Relaxed structures: Ti4Pt4GeSi3

In Ti4Pt4GeSi3, every Ge atom was replaced by Sn or Pb. Each began in the structure of Ti4Pt4GeSi3, and the atoms and the lattice relaxed within its symmetry.

Ti4Pt4GeSi3 (I-42m), relaxed in PBEsol:
{"group": "I-42m", "cell": {"a": 5.86, "c": 11.72}, "sites": [["Ge", "2b", 0, 0, 0.5], ["Pt", "8i", 0.2454, 0.2454, 0.1267], ["Si", "2a", 0, 0, 0], ["Si", "4d", 0, 0.5, 0.25], ["Ti", "4c", 0, 0.5, 0], ["Ti", "4e", 0, 0, 0.2508]]}

Ti4Pt4SnSi3 (I-42m), relaxed in PBEsol:
{"group": "I-42m", "cell": {"a": 5.92, "c": 11.845}, "sites": [["Pt", "8i", 0.2397, 0.2397, 0.129], ["Si", "2a", 0, 0, 0], ["Si", "4d", 0, 0.5, 0.25], ["Sn", "2b", 0, 0, 0.5], ["Ti", "4c", 0, 0.5, 0], ["Ti", "4e", 0, 0, 0.2503]]}

Ti4Pt4PbSi3 (I-42m), relaxed in PBEsol:
{"group": "I-42m", "cell": {"a": 5.942, "c": 11.897}, "sites": [["Pb", "2b", 0, 0, 0.5], ["Pt", "8i", 0.2356, 0.2356, 0.1305], ["Si", "2a", 0, 0, 0], ["Si", "4d", 0, 0.5, 0.25], ["Ti", "4c", 0, 0.5, 0], ["Ti", "4e", 0, 0, 0.2508]]}

Ti4Pt4PbSi3 (I-42m), held on the lattice of Ti4Pt4GeSi3, relaxed in r2SCAN:
{"group": "I-42m", "cell": {"a": 5.887, "c": 11.774}, "sites": [["Pb", "2b", 0, 0, 0.5], ["Pt", "8i", 0.2357, 0.2357, 0.1305], ["Si", "2a", 0, 0, 0], ["Si", "4d", 0, 0.5, 0.25], ["Ti", "4c", 0, 0.5, 0], ["Ti", "4e", 0, 0, 0.2512]]}

Ti4Pt4PbSi3 (I-42m), held on the lattice of Ti4Pt4GeSi3, relaxed in PBEsol:
{"group": "I-42m", "cell": {"a": 5.86, "c": 11.72}, "sites": [["Pb", "2b", 0, 0, 0.5], ["Pt", "8i", 0.2356, 0.2356, 0.1306], ["Si", "2a", 0, 0, 0], ["Si", "4d", 0, 0.5, 0.25], ["Ti", "4c", 0, 0.5, 0], ["Ti", "4e", 0, 0, 0.2516]]}
